Relaxed structures: Ru2Ir2Co

Films of Ru2Ir2Co with (11-20) faces were cut to different thicknesses. Each has the bulk's composition, and bare surfaces. The in-plane lattice was held at the bulk's, and all atoms relaxed.

Ru2Ir2Co (R3m), spin-polarized, relaxed in r2SCAN (doubtful):
{"group": "R3m", "cell": {"a": 2.679, "c": 32.356}, "sites": [["Co", "3a", 0, 0, 0.7994], ["Ir", "3a", 0, 0, 0.0008], ["Ir", "3a", 0, 0, 0.1982], ["Ru", "3a", 0, 0, 0.4025], ["Ru", "3a", 0, 0, 0.5991]]}

The (11-20) surface of Ru2Ir2Co (R3m), 5.3 Å film, spin-polarized, relaxed in PBEsol:
20
Lattice="10.813 0 0 -0.6559 4.5657 0 0 0 16.9946" pbc="T T F"
Ir 10.455 2.27 6.632
Ru 1.598 4.119 6.639
Ru 8.502 0.461 6.699
Ir 4.187 1.388 6.665
Co 6.055 3.177 6.779
Ir 3.855 3.677 7.684
Ir 10.15 4.557 7.653
Co 6.365 0.904 7.808
Ru 1.92 1.842 7.75
Ru 8.183 2.715 7.752
Ru 8.511 0.432 9.243
Co 6.037 3.187 9.187
Ru 1.592 4.125 9.244
Ir 4.183 1.394 9.31
Ir 10.478 2.274 9.342
Co 6.382 0.894 10.216
Ru 8.174 2.744 10.296
Ir 3.859 3.671 10.33
Ru 1.926 1.836 10.355
Ir 10.127 4.553 10.362

The (11-20) surface of Ru2Ir2Co (R3m), 5.3 Å film, spin-polarized, relaxed in r2SCAN (doubtful):
20
Lattice="10.8962 0.0027 0 -0.6598 4.5929 0 0 0 16.9946" pbc="T T F"
Ir 10.552 2.291 6.634
Ru 1.608 4.14 6.616
Ru 8.57 0.493 6.684
Ir 4.217 1.394 6.659
Co 6.09 3.175 6.761
Ir 10.23 4.588 7.627
Ir 3.871 3.695 7.67
Co 6.41 0.893 7.831
Ru 1.932 1.851 7.751
Ru 8.269 2.758 7.752
Ru 8.599 0.462 9.243
Co 6.08 3.189 9.163
Ru 1.602 4.147 9.244
Ir 4.201 1.398 9.324
Ir 10.56 2.291 9.368
Co 6.42 0.879 10.233
Ru 8.24 2.79 10.311
Ir 3.887 3.69 10.336
Ru 1.937 1.843 10.379
Ir 10.222 4.588 10.361

The (11-20) surface of Ru2Ir2Co (R3m), 6.7 Å film, spin-polarized, relaxed in PBEsol:
25
Lattice="10.813 0 0 -0.6559 4.5657 0 0 0 18.3262" pbc="T T F"
Ir 4.211 1.39 6.623
Ir 10.461 2.276 6.602
Ru 1.598 4.118 6.604
Ru 8.494 0.447 6.658
Co 6.043 3.188 6.786
Ir 10.141 4.557 7.727
Ru 1.929 1.836 7.767
Ru 8.182 2.718 7.795
Ir 3.841 3.68 7.769
Co 6.382 0.9 7.852
Ru 8.487 0.419 9.163
Ir 4.197 1.395 9.163
Ir 10.476 2.268 9.163
Co 6.041 3.208 9.163
Ru 1.573 4.127 9.163
Co 6.382 0.9 10.474
Ru 8.182 2.718 10.531
Ru 1.929 1.836 10.559
Ir 3.841 3.68 10.557
Ir 10.141 4.557 10.599
Co 6.043 3.188 11.54
Ru 8.494 0.447 11.668
Ir 4.211 1.39 11.703
Ir 10.461 2.276 11.724
Ru 1.598 4.118 11.722

The (11-20) surface of Ru2Ir2Co (R3m), 6.7 Å film, spin-polarized, relaxed in r2SCAN (doubtful):
25
Lattice="10.8962 0.0027 0 -0.6598 4.5929 0 0 0 18.3262" pbc="T T F"
Ru 8.565 0.463 6.639
Ir 4.23 1.401 6.615
Ir 10.556 2.298 6.598
Ru 1.601 4.141 6.593
Co 6.087 3.187 6.783
Ir 10.219 4.582 7.719
Ru 1.937 1.856 7.757
Ru 8.274 2.739 7.785
Ir 3.867 3.707 7.752
Co 6.416 0.901 7.862
Ru 8.589 0.402 9.163
Ir 4.201 1.413 9.163
Ir -0.321 2.281 9.163
Co 6.085 3.234 9.163
Ru 1.583 4.163 9.163
Co 6.416 0.901 10.465
Ru 8.274 2.739 10.542
Ru 1.937 1.856 10.569
Ir 3.867 3.707 10.574
Ir 10.219 4.582 10.607
Co 6.087 3.187 11.543
Ru 8.565 0.463 11.687
Ir 4.23 1.401 11.711
Ir 10.556 2.298 11.728
Ru 1.601 4.141 11.733

The (11-20) surface of Ru2Ir2Co (R3m), 8.0 Å film, spin-polarized, relaxed in PBEsol:
30
Lattice="10.813 0 0 -0.6559 4.5657 0 0 0 19.6577" pbc="T T F"
Ir 4.203 1.385 6.616
Ir 10.463 2.276 6.588
Ru 1.6 4.119 6.618
Ru 8.494 0.436 6.679
Co 6.034 3.195 6.809
Ru 1.93 1.84 7.775
Ru 8.189 2.717 7.778
Ir 3.845 3.671 7.82
Ir 10.136 4.558 7.805
Co 6.378 0.91 7.862
Ru 8.492 0.431 9.186
Ir 4.191 1.392 9.165
Ir 10.471 2.274 9.159
Co 6.055 3.202 9.197
Ru 1.588 4.12 9.172
Co 6.383 0.919 10.461
Ru 1.916 1.837 10.486
Ru 8.164 2.714 10.472
Ir 3.863 3.675 10.492
Ir 10.143 4.557 10.498
Ir 4.173 1.388 11.838
Co 6.05 3.193 11.795
Ru 8.516 0.434 11.88
Ir 10.464 2.275 11.852
Ru 1.602 4.123 11.883
Co 6.362 0.913 12.849
Ru 1.928 1.836 13.04
Ru 8.166 2.719 12.979
Ir 3.875 3.668 13.042
Ir 10.135 4.559 13.07

The (11-20) surface of Ru2Ir2Co (R3m), 9.3 Å film, spin-polarized, relaxed in PBEsol:
35
Lattice="10.813 0 0 -0.6559 4.5657 0 0 0 20.9893" pbc="T T F"
Ir 4.199 1.39 6.611
Ir 10.463 2.28 6.584
Ru 1.598 4.117 6.599
Ru 8.502 0.439 6.659
Co 6.035 3.188 6.812
Ru 1.928 1.836 7.775
Ru 8.193 2.718 7.802
Ir 3.842 3.678 7.801
Ir 10.139 4.559 7.771
Co 6.375 0.904 7.863
Ru 8.479 0.437 9.169
Ir 4.196 1.39 9.191
Ir 10.47 2.275 9.188
Co 6.053 3.2 9.198
Ru 1.593 4.118 9.174
Co 6.389 0.906 10.495
Ru 1.918 1.832 10.495
Ru 8.167 2.713 10.495
Ir 3.869 3.675 10.495
Ir 10.136 4.561 10.495
Ru 8.479 0.437 11.821
Ir 4.196 1.39 11.798
Ir 10.47 2.275 11.801
Co 6.053 3.2 11.791
Ru 1.593 4.118 11.815
Co 6.375 0.904 13.127
Ru 1.928 1.836 13.215
Ru 8.193 2.718 13.187
Ir 3.842 3.678 13.188
Ir 10.139 4.559 13.219
Co 6.035 3.188 14.178
Ru 8.502 0.439 14.33
Ir 4.199 1.39 14.378
Ir 10.463 2.28 14.406
Ru 1.598 4.117 14.39

The (11-20) surface of Ru2Ir2Co (R3m), 9.3 Å film, spin-polarized, relaxed in r2SCAN (doubtful):
35
Lattice="10.8962 0.0027 0 -0.6598 4.5929 0 0 0 20.9893" pbc="T T F"
Ru 8.568 0.453 6.629
Ir 4.212 1.398 6.596
Ir 10.561 2.297 6.58
Ru 1.6 4.135 6.574
Co 6.083 3.187 6.809
Co 6.412 0.91 7.824
Ru 1.941 1.859 7.769
Ru 8.286 2.74 7.786
Ir 3.856 3.7 7.77
Ir 10.217 4.583 7.763
Ru 8.575 0.438 9.161
Ir 4.216 1.401 9.188
Ir 10.559 2.291 9.189
Co 6.105 3.235 9.204
Ru 1.597 4.149 9.166
Co 6.436 0.897 10.495
Ru 1.935 1.849 10.495
Ru 8.234 2.736 10.495
Ir 3.889 3.703 10.495
Ir 10.219 4.586 10.495
Ru 8.575 0.438 11.828
Ir 4.216 1.401 11.802
Ir 10.559 2.291 11.801
Co 6.105 3.235 11.786
Ru 1.597 4.149 11.823
Co 6.412 0.91 13.165
Ru 1.941 1.859 13.221
Ru 8.286 2.74 13.203
Ir 3.856 3.7 13.219
Ir 10.217 4.583 13.227
Co 6.083 3.187 14.181
Ru 8.568 0.453 14.36
Ir 4.212 1.398 14.393
Ir 10.561 2.297 14.409
Ru 1.6 4.135 14.415
